Y3Cu4Si2Ge2 (Cm)

Y3Cu4Si2Ge2 was derived from Y3Cu4Si4 (Immm) by replacing 50% of the Si by Ge in an ordered pattern.

Structure relaxed by r2SCAN in the program VASP. Relaxed separately: PBEsol (VASP) and the machine-learned potential SevenNet-0.

Computing times, on virtual CPUs of a shared AMD EPYC server
Method | k-points | One run
r2SCAN (VASP) | 8×8×8 | not given
r2SCAN (GPAW) | 8×8×8 | 26 min on 8 CPUs
PBEsol (VASP) | 8×8×8 | not given
MS-B86bl (VASP) | 8×8×8 | not given
SevenNet-0 | n/a | under 1 s on 1 CPU
One run is the wall time to compute the 11-atom cell from scratch, at fixed geometry with those k-points, plus any analysis of its bands, orbitals and charges, which differs between methods.

The density of states is a broadened average over interpolated bands, and can be 20% or more from the value at the Fermi level itself. The k-mesh alone can make changes of about 3% in the density of states, so its trend here is hardly resolved.

Monoclinic, Cm (No. 8), with a = 15.262 Å, b = 4.158 Å, c = 6.577 Å, β = 115.5°
Ge 2a (0.5002, 0, 0.312), 2a (0.7841, 0, 0.784)
Si 2a (0.5003, 0, 0.687), 2a (0.2165, 0, 0.216)
Cu 2a (0.3279, 0, 0.022), 2a (0.6653, 0, 0.980), 2a (0.3341, 0, 0.642), 2a (0.6710, 0, 0.357)
Y 2a (0.0007, 0, 0.999), 2a (0.8693, 0, 0.370), 2a (0.1307, 0, 0.631)

Method | Formation energy (eV/atom) | Volume per atom (Å³) | Bulk modulus (GPa) | Density of states within 0.4 eV of E_F (states/eV per atom)
r2SCAN | −0.694 | 17.12 | n/a | 0.22
PBEsol | −0.699 | 16.69 | n/a | 0.24
SevenNet-0 | −0.659 | 17.35 | 106 | n/a

It has no band gap in r2SCAN, and the states at the Fermi level are mainly Y d and Cu d.

At 0 K, SevenNet-0 finds no imaginary vibration in a supercell of 44 atoms.